Relaxed structures: NbW4Mo5

In NbW4Mo5, every Mo atom was replaced by V, Cr or Co. Each began in the structure of NbW4Mo5, and the atoms and the lattice relaxed within its symmetry.

NbW4Mo5 (P4/mmm), relaxed in PBEsol (our DFT code):
{"group": "P4/mmm", "cell": {"a": 3.15, "c": 15.767}, "sites": [["Mo", "1d", 0.5, 0.5, 0.5], ["Mo", "2h", 0.5, 0.5, 0.103], ["Mo", "2h", 0.5, 0.5, 0.3016], ["Nb", "1a", 0, 0, 0], ["W", "2g", 0, 0, 0.2014], ["W", "2g", 0, 0, 0.4006]]}

NbW4Mo5 (P4/mmm), relaxed in LDA (VASP):
{"group": "P4/mmm", "cell": {"a": 3.134, "c": 15.691}, "sites": [["Mo", "1d", 0.5, 0.5, 0.5], ["Mo", "2h", 0.5, 0.5, 0.1035], ["Mo", "2h", 0.5, 0.5, 0.3017], ["Nb", "1a", 0, 0, 0], ["W", "2g", 0, 0, 0.2017], ["W", "2g", 0, 0, 0.4007]]}

NbW4Mo5 (P4/mmm), relaxed in r2SCAN-L (VASP):
{"group": "P4/mmm", "cell": {"a": 3.181, "c": 15.922}, "sites": [["Mo", "1d", 0.5, 0.5, 0.5], ["Mo", "2h", 0.5, 0.5, 0.1032], ["Mo", "2h", 0.5, 0.5, 0.3016], ["Nb", "1a", 0, 0, 0], ["W", "2g", 0, 0, 0.2014], ["W", "2g", 0, 0, 0.4006]]}

NbW4Mo5 (P4/mmm), relaxed in r2SCAN+rVV10 (our DFT code):
{"group": "P4/mmm", "cell": {"a": 3.161, "c": 15.827}, "sites": [["Mo", "1d", 0.5, 0.5, 0.5], ["Mo", "2h", 0.5, 0.5, 0.1034], ["Mo", "2h", 0.5, 0.5, 0.3017], ["Nb", "1a", 0, 0, 0], ["W", "2g", 0, 0, 0.2015], ["W", "2g", 0, 0, 0.4006]]}

NbW4Mo5 (P4/mmm), relaxed in HSE06 (our DFT code):
{"group": "P4/mmm", "cell": {"a": 3.158, "c": 15.811}, "sites": [["Mo", "1d", 0.5, 0.5, 0.5], ["Mo", "2h", 0.5, 0.5, 0.1034], ["Mo", "2h", 0.5, 0.5, 0.3016], ["Nb", "1a", 0, 0, 0], ["W", "2g", 0, 0, 0.2013], ["W", "2g", 0, 0, 0.4005]]}

NbW4Mo5 (P4/mmm), relaxed in BLYP (SIESTA):
{"group": "P4/mmm", "cell": {"a": 3.222, "c": 16.136}, "sites": [["Mo", "1d", 0.5, 0.5, 0.5], ["Mo", "2h", 0.5, 0.5, 0.1035], ["Mo", "2h", 0.5, 0.5, 0.3017], ["Nb", "1a", 0, 0, 0], ["W", "2g", 0, 0, 0.2013], ["W", "2g", 0, 0, 0.4005]]}

NbW4V5 (P4/mmm), relaxed in PBEsol (our DFT code):
{"group": "P4/mmm", "cell": {"a": 3.056, "c": 15.383}, "sites": [["Nb", "1a", 0, 0, 0], ["V", "1d", 0.5, 0.5, 0.5], ["V", "2h", 0.5, 0.5, 0.1058], ["V", "2h", 0.5, 0.5, 0.3026], ["W", "2g", 0, 0, 0.2025], ["W", "2g", 0, 0, 0.4011]]}

NbW4V5 (P4/mmm), relaxed in LDA (VASP):
{"group": "P4/mmm", "cell": {"a": 3.036, "c": 15.287}, "sites": [["Nb", "1a", 0, 0, 0], ["V", "1d", 0.5, 0.5, 0.5], ["V", "2h", 0.5, 0.5, 0.106], ["V", "2h", 0.5, 0.5, 0.3027], ["W", "2g", 0, 0, 0.2026], ["W", "2g", 0, 0, 0.4011]]}

NbW4V5 (P4/mmm), relaxed in r2SCAN+rVV10 (our DFT code):
{"group": "P4/mmm", "cell": {"a": 3.068, "c": 15.46}, "sites": [["Nb", "1a", 0, 0, 0], ["V", "1d", 0.5, 0.5, 0.5], ["V", "2h", 0.5, 0.5, 0.1068], ["V", "2h", 0.5, 0.5, 0.303], ["W", "2g", 0, 0, 0.203], ["W", "2g", 0, 0, 0.4013]]}

NbW4V5 (P4/mmm), relaxed in HSE06 (our DFT code):
{"group": "P4/mmm", "cell": {"a": 3.065, "c": 15.462}, "sites": [["Nb", "1a", 0, 0, 0], ["V", "1d", 0.5, 0.5, 0.5], ["V", "2h", 0.5, 0.5, 0.1073], ["V", "2h", 0.5, 0.5, 0.3032], ["W", "2g", 0, 0, 0.2029], ["W", "2g", 0, 0, 0.4012]]}

NbW4Cr5 (P4/mmm), relaxed in PBEsol (our DFT code):
{"group": "P4/mmm", "cell": {"a": 3.006, "c": 15.06}, "sites": [["Cr", "1d", 0.5, 0.5, 0.5], ["Cr", "2h", 0.5, 0.5, 0.1044], ["Cr", "2h", 0.5, 0.5, 0.3021], ["Nb", "1a", 0, 0, 0], ["W", "2g", 0, 0, 0.2018], ["W", "2g", 0, 0, 0.4007]]}

NbW4Cr5 (P4/mmm), relaxed in LDA (VASP):
{"group": "P4/mmm", "cell": {"a": 2.983, "c": 14.954}, "sites": [["Cr", "1d", 0.5, 0.5, 0.5], ["Cr", "2h", 0.5, 0.5, 0.1051], ["Cr", "2h", 0.5, 0.5, 0.3023], ["Nb", "1a", 0, 0, 0], ["W", "2g", 0, 0, 0.2021], ["W", "2g", 0, 0, 0.4008]]}

NbW4Cr5 (P4/mmm), relaxed in r2SCAN+rVV10 (our DFT code):
{"group": "P4/mmm", "cell": {"a": 3.015, "c": 15.116}, "sites": [["Cr", "1d", 0.5, 0.5, 0.5], ["Cr", "2h", 0.5, 0.5, 0.1048], ["Cr", "2h", 0.5, 0.5, 0.3023], ["Nb", "1a", 0, 0, 0], ["W", "2g", 0, 0, 0.2019], ["W", "2g", 0, 0, 0.4007]]}

NbW4Cr5 (P4/mmm), relaxed in HSE06 (our DFT code):
{"group": "P4/mmm", "cell": {"a": 3.013, "c": 15.094}, "sites": [["Cr", "1d", 0.5, 0.5, 0.5], ["Cr", "2h", 0.5, 0.5, 0.1048], ["Cr", "2h", 0.5, 0.5, 0.3023], ["Nb", "1a", 0, 0, 0], ["W", "2g", 0, 0, 0.2014], ["W", "2g", 0, 0, 0.4005]]}

NbW4Co5 (P4/mmm), unstable to distortion according to a learned potential, relaxed in PBEsol (our DFT code):
{"group": "P4/mmm", "cell": {"a": 3.151, "c": 13.157}, "sites": [["Co", "1d", 0.5, 0.5, 0.5], ["Co", "2h", 0.5, 0.5, 0.1054], ["Co", "2h", 0.5, 0.5, 0.3022], ["Nb", "1a", 0, 0, 0], ["W", "2g", 0, 0, 0.204], ["W", "2g", 0, 0, 0.4]]}

NbW4Co5 (P4/mmm), unstable to distortion according to a learned potential, relaxed in LDA (VASP):
{"group": "P4/mmm", "cell": {"a": 3.128, "c": 13.071}, "sites": [["Co", "1d", 0.5, 0.5, 0.5], ["Co", "2h", 0.5, 0.5, 0.1068], ["Co", "2h", 0.5, 0.5, 0.3026], ["Nb", "1a", 0, 0, 0], ["W", "2g", 0, 0, 0.2047], ["W", "2g", 0, 0, 0.4002]]}

NbW4Co5 (P4/mmm), unstable to distortion according to a learned potential, relaxed in r2SCAN-L (VASP):
{"group": "P4/mmm", "cell": {"a": 3.175, "c": 13.277}, "sites": [["Co", "1d", 0.5, 0.5, 0.5], ["Co", "2h", 0.5, 0.5, 0.1053], ["Co", "2h", 0.5, 0.5, 0.302], ["Nb", "1a", 0, 0, 0], ["W", "2g", 0, 0, 0.2044], ["W", "2g", 0, 0, 0.3998]]}

NbW4Co5 (P4/mmm), unstable to distortion according to a learned potential, relaxed in r2SCAN+rVV10 (our DFT code):
{"group": "P4/mmm", "cell": {"a": 3.158, "c": 13.149}, "sites": [["Co", "1d", 0.5, 0.5, 0.5], ["Co", "2h", 0.5, 0.5, 0.1055], ["Co", "2h", 0.5, 0.5, 0.302], ["Nb", "1a", 0, 0, 0], ["W", "2g", 0, 0, 0.2048], ["W", "2g", 0, 0, 0.3999]]}

NbW4Co5 (P4/mmm), unstable to distortion according to a learned potential, relaxed in HSE06 (our DFT code):
{"group": "P4/mmm", "cell": {"a": 3.167, "c": 13.046}, "sites": [["Co", "1d", 0.5, 0.5, 0.5], ["Co", "2h", 0.5, 0.5, 0.1043], ["Co", "2h", 0.5, 0.5, 0.3017], ["Nb", "1a", 0, 0, 0], ["W", "2g", 0, 0, 0.2066], ["W", "2g", 0, 0, 0.3983]]}

NbW4Co5 (P4/mmm), unstable to distortion according to a learned potential, relaxed in BLYP (SIESTA):
{"group": "P4/mmm", "cell": {"a": 3.225, "c": 13.441}, "sites": [["Co", "1d", 0.5, 0.5, 0.5], ["Co", "2h", 0.5, 0.5, 0.1055], ["Co", "2h", 0.5, 0.5, 0.3023], ["Nb", "1a", 0, 0, 0], ["W", "2g", 0, 0, 0.2044], ["W", "2g", 0, 0, 0.3995]]}

NbW4V5 (P4/mmm), held on the lattice of NbW4Mo5, relaxed in r2SCAN (our DFT code):
{"group": "P4/mmm", "cell": {"a": 3.169, "c": 15.864}, "sites": [["Nb", "1a", 0, 0, 0], ["V", "1d", 0.5, 0.5, 0.5], ["V", "2h", 0.5, 0.5, 0.1098], ["V", "2h", 0.5, 0.5, 0.3043], ["W", "2g", 0, 0, 0.2044], ["W", "2g", 0, 0, 0.4019]]}

NbW4V5 (P4/mmm), held on the lattice of NbW4Mo5, relaxed in PBEsol (our DFT code):
{"group": "P4/mmm", "cell": {"a": 3.15, "c": 15.767}, "sites": [["Nb", "1a", 0, 0, 0], ["V", "1d", 0.5, 0.5, 0.5], ["V", "2h", 0.5, 0.5, 0.1086], ["V", "2h", 0.5, 0.5, 0.3038], ["W", "2g", 0, 0, 0.2037], ["W", "2g", 0, 0, 0.4017]]}

NbW4V5 (P4/mmm), held on the lattice of NbW4Mo5, relaxed in LDA (VASP):
{"group": "P4/mmm", "cell": {"a": 3.134, "c": 15.691}, "sites": [["Nb", "1a", 0, 0, 0], ["V", "1d", 0.5, 0.5, 0.5], ["V", "2h", 0.5, 0.5, 0.1091], ["V", "2h", 0.5, 0.5, 0.304], ["W", "2g", 0, 0, 0.2038], ["W", "2g", 0, 0, 0.4018]]}

NbW4V5 (P4/mmm), held on the lattice of NbW4Mo5, relaxed in r2SCAN+rVV10 (our DFT code):
{"group": "P4/mmm", "cell": {"a": 3.161, "c": 15.827}, "sites": [["Nb", "1a", 0, 0, 0], ["V", "1d", 0.5, 0.5, 0.5], ["V", "2h", 0.5, 0.5, 0.1096], ["V", "2h", 0.5, 0.5, 0.3043], ["W", "2g", 0, 0, 0.2043], ["W", "2g", 0, 0, 0.4019]]}

NbW4V5 (P4/mmm), held on the lattice of NbW4Mo5, relaxed in HSE06 (our DFT code):
{"group": "P4/mmm", "cell": {"a": 3.158, "c": 15.81}, "sites": [["Nb", "1a", 0, 0, 0], ["V", "1d", 0.5, 0.5, 0.5], ["V", "2h", 0.5, 0.5, 0.1104], ["V", "2h", 0.5, 0.5, 0.3046], ["W", "2g", 0, 0, 0.2041], ["W", "2g", 0, 0, 0.4018]]}
